GeSnO3 (R-3c)

GeSnO3 was derived from PbSnO3 (R-3c) by replacing Pb by Ge.

Method
Structure relaxed by PBEsol in our DFT code. Also run on that structure: G0W0@PBE (VASP). Relaxed separately: the machine-learned potential MACE-MPA-0 and r2SCAN (our DFT code).

Computing times, on virtual CPUs of a shared AMD EPYC server
Method | k-points | One run
PBEsol (our DFT code) | 6×6×6 | 20 s on 1 CPU
r2SCAN (our DFT code) | 6×6×6 | 16 s on 1 CPU
mTASK (VASP) | 6×6×6 | not given
HSE06 (VASP) | 3×3×3 | not given
DSH (our DFT code) | 3×3×3 | 33 s on 1 CPU
G0W0@PBE (VASP) | 3×3×3 | not given
G0W0+BSE (VASP) | 5×5×5 | not given
MACE-MPA-0 | n/a | under 1 s on 1 CPU
One run is the wall time to compute the 10-atom cell from scratch, at fixed geometry with those k-points, plus any analysis of its bands, orbitals and charges, which differs between methods. One run of DSH (our DFT code) leaves out the run for its permittivity. The time of a method with +BSE in its name includes its semilocal bands and screening, but not the run whose gap it borrows.

A machine-learned potential finds that this structure, once disturbed, distorts and gains at least 115 meV per atom. The G0W0@PBE k-mesh misses a band edge, which was reached by a step of 0.26 eV along the PBEsol bands.

Structure
Trigonal, R-3c (No. 167, hexagonal axes), with a = 5.607 Å, c = 13.713 Å
O 18e (0, 0.3957, 1/4)
Sn 6b (0, 0, 0)
Ge 6a (0, 0, 1/4)

Sn has 6 O at 2.07 Å; Ge has 3 O at 2.22 Å.

Properties
Band gap (eV): PBEsol gives 2.06, G0W0@PBE gives 3.13, r2SCAN gives 2.65
Formation energy (eV/atom): PBEsol gives −1.255, MACE-MPA-0 gives −1.322, r2SCAN gives −1.260
Volume per atom (Å³): PBEsol gives 12.45, MACE-MPA-0 gives 12.95, r2SCAN gives 12.47
Harmonic-mean electron mass (m_e): PBEsol gives 1.020
Harmonic-mean hole mass (m_e): PBEsol gives 1.26, r2SCAN gives 1.30
Long-wavelength refractive index: PBEsol gives 2.61, r2SCAN gives 2.47
Highest TO phonon at Γ (cm⁻¹): PBEsol gives 699, MACE-MPA-0 gives 672, r2SCAN gives 724

In PBEsol the gap is indirect; the valence edge is mainly O p and Ge s; the conduction edge is mainly Sn s and O p. Excitons were added by the Bethe-Salpeter equation (G0W0+BSE, in VASP), on r2SCAN bands moved rigidly to the gap of G0W0@PBE. The equation's k-mesh and limited bands can put its refractive index 5% off, or 10% near the absorption edge. Too narrow a borrowed gap puts the excitons too low by as much, and an index too high. In G0W0+BSE, the mean refractive index at 589 nm is 2.86.

Stability
At 0 K, PBEsol finds it unstable, with imaginary vibration at the zone centre (down to 129i cm⁻¹).